Relaxed structures: V3Al

In V3Al, one Al atom in 8 was replaced by Zn, Cd or Pb. All runs used one cell of 32 atoms, in which the atoms and the lattice relaxed.

Zn substituting for Al in V3Al (Pm-3n), 1 in 8, spin-polarized, relaxed in PBEsol (VASP):
{"group": "Im-3", "cell": {"a": 9.495}, "sites": [["Al", "6b", 0, 0, 0.5], ["Al", "8c", 0.25, 0.25, 0.25], ["V", "24g", 0, 0.1232, 0.2515], ["V", "24g", 0, 0.3722, 0.2498], ["Zn", "2a", 0, 0, 0]]}

Cd substituting for Al in V3Al (Pm-3n), 1 in 8, spin-polarized, relaxed in PBEsol (VASP):
{"group": "Im-3", "cell": {"a": 9.54}, "sites": [["Al", "6b", 0, 0, 0.5], ["Al", "8c", 0.25, 0.25, 0.25], ["Cd", "2a", 0, 0, 0], ["V", "24g", 0, 0.1254, 0.2592], ["V", "24g", 0, 0.3718, 0.2489]]}

Pb substituting for Al in V3Al (Pm-3n), 1 in 8, spin-polarized, relaxed in PBEsol (VASP):
{"group": "Im-3", "cell": {"a": 9.565}, "sites": [["Al", "6b", 0, 0, 0.5], ["Al", "8c", 0.25, 0.25, 0.25], ["Pb", "2a", 0, 0, 0], ["V", "24g", 0, 0.1279, 0.2617], ["V", "24g", 0, 0.3739, 0.249]]}
